Relaxed structures: Pd8PI

In Pd8PI, a fraction x of the P atoms was replaced by Sb. Every composition used one cell of 20 atoms with 2 of these sites, and the atoms and the lattice relaxed.

Pd8SbI (P-4), relaxed in PBE (VASP):
{"group": "P-4", "cell": {"a": 5.459, "c": 5.938}, "sites": [["I", "1a", 0, 0, 0], ["Pd", "4h", 0.1095, 0.7283, 0.6415], ["Pd", "4h", 0.2332, 0.6039, 0.1505], ["Sb", "1d", 0.5, 0.5, 0.5]]}
